Relaxed structures: Fe

The amount of W in Fe was varied, by putting it in place of one Fe atom in cells of 36, 24 and 16 atoms. In each cell the atoms and the lattice relaxed.

W substituting for Fe in Fe (P63/mmc), 4.17% W, relaxed in PBE (VASP) (doubtful):
{"group": "R32", "cell": {"a": 8.588, "c": 11.777}, "sites": [["Fe", "6c", 0, 0, 0.1674], ["Fe", "9d", 0, 0.1665, 0], ["Fe", "9d", 0, 0.666, 0], ["Fe", "9e", 0, 0.5019, 0.5], ["Fe", "18f", 0.0003, 0.1717, 0.6704], ["Fe", "18f", 0.0062, 0.505, 0.8321], ["W", "3b", 0, 0, 0.5]]}

W substituting for Fe in Fe (P63/mmc), 4.17% W, relaxed in r2SCAN+rVV10 (VASP) (doubtful):
{"group": "R32", "cell": {"a": 8.49, "c": 11.634}, "sites": [["Fe", "6c", 0, 0, 0.1674], ["Fe", "9d", 0, 0.1666, 0], ["Fe", "9d", 0, 0.6659, 0], ["Fe", "9e", 0, 0.5021, 0.5], ["Fe", "18f", 0.0003, 0.1717, 0.6704], ["Fe", "18f", 0.0062, 0.5051, 0.832], ["W", "3b", 0, 0, 0.5]]}
